Relaxed structures: KSn2Cl5

One point defect at a time was put into KSn2Cl5: Cl vacancy (1-fold site); Cl vacancy (4-fold site); Li interstitial. The perfect cell has 32 atoms. Its lattice was held, and the atoms relaxed.

KSn2Cl5 (Fmmm), relaxed in PBE:
{"group": "Fmmm", "cell": {"a": 11.467, "b": 11.468, "c": 14.428}, "sites": [["Cl", "8e", 0.25, 0.25, 0], ["Cl", "16m", 0, 0.168, 0.1317], ["Cl", "16n", 0.168, 0, 0.3682], ["K", "8f", 0.25, 0.25, 0.25], ["Sn", "8g", 0.1759, 0, 0], ["Sn", "8h", 0, 0.1759, 0.5]]}

A neutral Cl vacancy (1-fold site) in KSn2Cl5 (Fmmm), 32-atom cell, spin-polarized, relaxed in PBE:
31
Lattice="4.0546 4.0546 -7.214 4.0546 4.0546 7.214 8.1086 -8.1086 0" pbc="T T T"
Cl 6.642 2.588 -5.315
Cl 9.743 -2.42 -4.994
K 7.858 0.062 -3.747
K 4.116 3.804 -3.747
Cl 9.631 -5.53 -2.067
Cl 6.633 -2.532 -2.067
Cl 9.575 2.397 -2.06
Cl 6.452 5.52 -2.06
Cl 5.275 1.221 -1.806
Sn 5.56 -1.189 -0.196
Sn 13.587 -1.192 -0.162
Sn 10.971 1.424 -0.162
Sn 2.866 1.505 -0.196
Sn 10.004 -2.159 -0.082
Cl 12.003 3.95 -0.078
Sn 9.543 5.488 -0.069
Cl 8.004 7.948 -0.078
Cl 12.07 -4.137 0.058
Cl 8.026 -0.093 0.058
Sn 6.932 2.878 0.398
Sn 7.042 -5.121 0.464
Cl 9.253 -5.504 1.859
Cl 6.659 -2.91 1.859
Cl 9.241 2.661 1.857
Cl 6.716 5.187 1.857
Cl 5.558 1.504 2.093
Cl 10.664 -1.499 2.261
K 12.133 -4.033 3.656
K 8.13 -0.03 3.656
Cl 9.103 -3.06 5.357
Cl 6.805 2.75 5.352

A neutral Cl vacancy (4-fold site) in KSn2Cl5 (Fmmm), 32-atom cell, spin-polarized, relaxed in PBE (doubtful: the cell's symmetry or starting geometry may have kept it from a lower structure):
31
Lattice="4.0546 4.0546 -7.214 4.0546 4.0546 7.214 8.1086 -8.1086 0" pbc="T T T"
Cl 9.494 -2.53 -5.25
Cl 6.689 2.536 -5.232
K 8.099 0.004 -3.52
K 4.056 4.052 -3.427
Cl 9.609 -5.532 -1.998
Cl 6.745 -2.578 -1.984
Cl 9.458 2.584 -1.987
Cl 6.596 5.568 -2.006
Cl 10.845 -1.402 -1.864
Cl 5.361 1.398 -1.858
Sn 13.348 -1.347 -0.194
Sn 2.836 1.36 -0.182
Sn 5.485 -1.412 -0.038
Sn 10.72 1.429 -0.037
Sn 9.49 -2.601 0.076
Cl 8.1 0.002 0.071
Sn 6.715 2.602 0.08
Sn 6.694 -5.241 0.181
Cl 12.17 -4.041 0.2
Sn 9.473 5.251 0.209
Cl 9.015 -6.011 1.609
Cl 7.167 6.006 1.624
Cl 6.645 -2.802 1.913
Cl 9.553 2.801 1.921
Cl 10.666 -1.42 2.069
Cl 5.546 1.443 2.085
K 12.144 -4.036 3.475
K 8.099 -0.022 3.555
Cl 9.959 -3.087 5.555
Cl 6.155 3.137 5.605
Cl 8.097 0.011 6.912

A neutral Li interstitial in KSn2Cl5 (Fmmm), 32-atom cell, spin-polarized, relaxed in PBE:
33
Lattice="4.0546 4.0546 -7.214 4.0546 4.0546 7.214 8.1086 -8.1086 0" pbc="T T T"
Cl 9.258 -2.59 -5.276
Cl 6.861 2.558 -5.321
K 11.907 -3.946 -3.667
K 8.159 -0.061 -3.547
Cl 6.636 5.015 -2.609
Cl 10.729 -1.447 -1.959
Cl 5.36 1.617 -1.999
Cl 9.218 2.781 -2.05
Cl 9.289 -5.438 -1.753
Cl 6.843 -2.834 -1.815
Sn 6.828 3.237 -0.531
Sn 6.925 -5.489 -0.213
Cl 8.047 -0.058 -0.126
Sn 9.389 -2.488 -0.042
Sn 5.6 -1.199 -0.002
Sn 9.741 5.234 -0.042
Cl 16.105 -0.069 0.132
Sn 2.796 1.547 0.102
Cl 12.03 -4.11 0.158
Sn 13.947 -1.744 0.244
Sn 11.206 1.184 0.356
Cl 9.405 -5.443 1.911
Cl 10.745 -1.119 1.875
Cl 5.329 1.173 1.911
Cl 6.63 -2.52 1.954
Cl 9.725 2.545 1.998
Cl 6.601 5.532 2.514
Li 4.172 -0.173 3.365
K 8.182 0.094 3.603
K 4.025 3.969 3.639
Cl 9.667 -2.617 5.145
Cl 6.587 2.611 5.258
Cl 8.028 -0.032 7.007
